Relaxed structures: CaTl

Shear strain was applied to CaTl between [001] and [110]. The strain is the decrease of the right angle between them, in hundredths of a radian. Only the atoms relaxed in the strained cells.

CaTl (Pm-3m), relaxed in PBE+D3(BJ) (CP2K):
{"group": "Pm-3m", "cell": {"a": 3.833}, "sites": [["Ca", "1a", 0, 0, 0], ["Tl", "1b", 0.5, 0.5, 0.5]]}

CaTl (Pm-3m), +1.12% shear strain between [001] and [110], relaxed in PBE (VASP):
{"group": "C2/m", "cell": {"a": 5.522, "b": 5.522, "c": 3.904, "beta": 90.64}, "sites": [["Ca", "2a", 0, 0, 0], ["Tl", "2d", 0, 0.5, 0.5]]}

CaTl (Pm-3m), +1.12% shear strain between [001] and [110], relaxed in LDA (our DFT code):
{"group": "C2/m", "cell": {"a": 5.311, "b": 5.311, "c": 3.755, "beta": 90.64}, "sites": [["Ca", "2a", 0, 0, 0], ["Tl", "2d", 0, 0.5, 0.5]]}

CaTl (Pm-3m), +1.12% shear strain between [001] and [110], relaxed in r2SCAN (our DFT code):
{"group": "C2/m", "cell": {"a": 5.456, "b": 5.456, "c": 3.858, "beta": 90.64}, "sites": [["Ca", "2a", 0, 0, 0], ["Tl", "2d", 0, 0.5, 0.5]]}

CaTl (Pm-3m), +1.12% shear strain between [001] and [110], relaxed in PBE+D3(BJ) (CP2K):
{"group": "C2/m", "cell": {"a": 5.421, "b": 5.421, "c": 3.833, "beta": 90.64}, "sites": [["Ca", "2a", 0, 0, 0], ["Tl", "2d", 0, 0.5, 0.5]]}

CaTl (Pm-3m), +2.25% shear strain between [001] and [110], relaxed in PBE (VASP):
{"group": "C2/m", "cell": {"a": 5.522, "b": 5.522, "c": 3.905, "beta": 91.29}, "sites": [["Ca", "2a", 0, 0, 0], ["Tl", "2d", 0, 0.5, 0.5]]}

CaTl (Pm-3m), +2.25% shear strain between [001] and [110], relaxed in r2SCAN (our DFT code):
{"group": "C2/m", "cell": {"a": 5.456, "b": 5.456, "c": 3.858, "beta": 91.29}, "sites": [["Ca", "2a", 0, 0, 0], ["Tl", "2d", 0, 0.5, 0.5]]}

CaTl (Pm-3m), +2.25% shear strain between [001] and [110], relaxed in PBE+D3(BJ) (CP2K):
{"group": "C2/m", "cell": {"a": 5.422, "b": 5.421, "c": 3.834, "beta": 91.29}, "sites": [["Ca", "2a", 0, 0, 0], ["Tl", "2d", 0, 0.5, 0.5]]}

CaTl (Pm-3m), +3.38% shear strain between [001] and [110], relaxed in PBE (VASP):
{"group": "C2/m", "cell": {"a": 5.522, "b": 5.522, "c": 3.905, "beta": 91.94}, "sites": [["Ca", "2a", 0, 0, 0], ["Tl", "2d", 0, 0.5, 0.5]]}

CaTl (Pm-3m), +3.38% shear strain between [001] and [110], relaxed in r2SCAN (our DFT code):
{"group": "C2/m", "cell": {"a": 5.457, "b": 5.456, "c": 3.858, "beta": 91.94}, "sites": [["Ca", "2a", 0, 0, 0], ["Tl", "2d", 0, 0.5, 0.5]]}

CaTl (Pm-3m), +3.38% shear strain between [001] and [110], relaxed in PBE+D3(BJ) (CP2K):
{"group": "C2/m", "cell": {"a": 5.422, "b": 5.421, "c": 3.834, "beta": 91.94}, "sites": [["Ca", "2a", 0, 0, 0], ["Tl", "2d", 0, 0.5, 0.5]]}
